Relaxed structures: AgIn5

Biaxial strain was applied to AgIn5 in the (100) plane. Positive strain is tensile. The atoms and the rest of the lattice relaxed, so that the only stress is the imposed one.

AgIn5 (Cmmm), relaxed in PBEsol (VASP):
{"group": "Cmmm", "cell": {"a": 4.504, "b": 13.922, "c": 4.513}, "sites": [["Ag", "2a", 0, 0, 0], ["In", "2c", 0, 0.5, 0.5], ["In", "4i", 0, 0.3408, 0], ["In", "4j", 0, 0.1605, 0.5]]}

AgIn5 (Cmmm), -1.6% biaxial strain in the (100) plane, relaxed in r2SCAN (VASP):
{"group": "Cmmm", "cell": {"a": 4.646, "b": 13.837, "c": 4.488}, "sites": [["Ag", "2a", 0, 0, 0], ["In", "2c", 0, 0.5, 0.5], ["In", "4i", 0, 0.3389, 0], ["In", "4j", 0, 0.1597, 0.5]]}

AgIn5 (Cmmm), -1.6% biaxial strain in the (100) plane, relaxed in PBEsol (VASP):
{"group": "Cmmm", "cell": {"a": 4.605, "b": 13.699, "c": 4.441}, "sites": [["Ag", "2a", 0, 0, 0], ["In", "2c", 0, 0.5, 0.5], ["In", "4i", 0, 0.339, 0], ["In", "4j", 0, 0.1594, 0.5]]}

AgIn5 (Cmmm), -0.8% biaxial strain in the (100) plane, relaxed in r2SCAN (VASP):
{"group": "Cmmm", "cell": {"a": 4.593, "b": 13.95, "c": 4.525}, "sites": [["Ag", "2a", 0, 0, 0], ["In", "2c", 0, 0.5, 0.5], ["In", "4i", 0, 0.3398, 0], ["In", "4j", 0, 0.16, 0.5]]}

AgIn5 (Cmmm), -0.8% biaxial strain in the (100) plane, relaxed in PBEsol (VASP):
{"group": "Cmmm", "cell": {"a": 4.549, "b": 13.81, "c": 4.477}, "sites": [["Ag", "2a", 0, 0, 0], ["In", "2c", 0, 0.5, 0.5], ["In", "4i", 0, 0.3398, 0], ["In", "4j", 0, 0.1599, 0.5]]}

AgIn5 (Cmmm), +0.8% biaxial strain in the (100) plane, relaxed in r2SCAN (VASP):
{"group": "Cmmm", "cell": {"a": 4.515, "b": 14.175, "c": 4.598}, "sites": [["Ag", "2a", 0, 0, 0], ["In", "2c", 0, 0.5, 0.5], ["In", "4i", 0, 0.3415, 0], ["In", "4j", 0, 0.1608, 0.5]]}

AgIn5 (Cmmm), +0.8% biaxial strain in the (100) plane, relaxed in PBEsol (VASP):
{"group": "Cmmm", "cell": {"a": 4.464, "b": 14.033, "c": 4.549}, "sites": [["Ag", "2a", 0, 0, 0], ["In", "2c", 0, 0.5, 0.5], ["In", "4i", 0, 0.3416, 0], ["In", "4j", 0, 0.1609, 0.5]]}

AgIn5 (Cmmm), +1.6% biaxial strain in the (100) plane, relaxed in r2SCAN (VASP):
{"group": "Cmmm", "cell": {"a": 4.47, "b": 14.287, "c": 4.634}, "sites": [["Ag", "2a", 0, 0, 0], ["In", "2c", 0, 0.5, 0.5], ["In", "4i", 0, 0.3423, 0], ["In", "4j", 0, 0.1614, 0.5]]}

AgIn5 (Cmmm), +1.6% biaxial strain in the (100) plane, relaxed in PBEsol (VASP):
{"group": "Cmmm", "cell": {"a": 4.42, "b": 14.144, "c": 4.585}, "sites": [["Ag", "2a", 0, 0, 0], ["In", "2c", 0, 0.5, 0.5], ["In", "4i", 0, 0.3424, 0], ["In", "4j", 0, 0.1616, 0.5]]}

AgIn5 (Cmmm), +1.6% biaxial strain in the (100) plane, other dimensions held, relaxed in r2SCAN (VASP):
{"group": "Cmmm", "cell": {"a": 4.549, "b": 14.287, "c": 4.634}, "sites": [["Ag", "2a", 0, 0, 0], ["In", "2c", 0, 0.5, 0.5], ["In", "4i", 0, 0.3421, 0], ["In", "4j", 0, 0.1604, 0.5]]}

AgIn5 (Cmmm), +1.6% biaxial strain in the (100) plane, other dimensions held, relaxed in PBEsol (VASP):
{"group": "Cmmm", "cell": {"a": 4.504, "b": 14.144, "c": 4.585}, "sites": [["Ag", "2a", 0, 0, 0], ["In", "2c", 0, 0.5, 0.5], ["In", "4i", 0, 0.3421, 0], ["In", "4j", 0, 0.1606, 0.5]]}
